Relaxed structures: InGaO3

A uniaxial stress strained InGaO3 along [0001]. Positive strain is tensile. The atoms and the rest of the lattice relaxed, so that the only stress is the imposed one.

InGaO3 (P63/mmc), -1.5% uniaxial strain along [0001], relaxed in PBEsol (VASP):
{"group": "P6_3/mmc", "cell": {"a": 3.345, "c": 11.883}, "sites": [["Ga", "2c", "1/3", "2/3", 0.25], ["In", "2a", 0, 0, 0], ["O", "2b", 0, 0, 0.25], ["O", "4f", "1/3", "2/3", 0.0866]]}

InGaO3 (P63/mmc), +3% uniaxial strain along [0001], relaxed in PBEsol (VASP):
{"group": "P6_3/mmc", "cell": {"a": 3.3, "c": 12.425}, "sites": [["Ga", "2c", "1/3", "2/3", 0.25], ["In", "2a", 0, 0, 0], ["O", "2b", 0, 0, 0.25], ["O", "4f", "1/3", "2/3", 0.0884]]}

InGaO3 (P63/mmc), +3% uniaxial strain along [0001], other dimensions held, relaxed in PBEsol (VASP):
{"group": "P6_3/mmc", "cell": {"a": 3.329, "c": 12.425}, "sites": [["Ga", "2c", "1/3", "2/3", 0.25], ["In", "2a", 0, 0, 0], ["O", "2b", 0, 0, 0.25], ["O", "4f", "1/3", "2/3", 0.088]]}
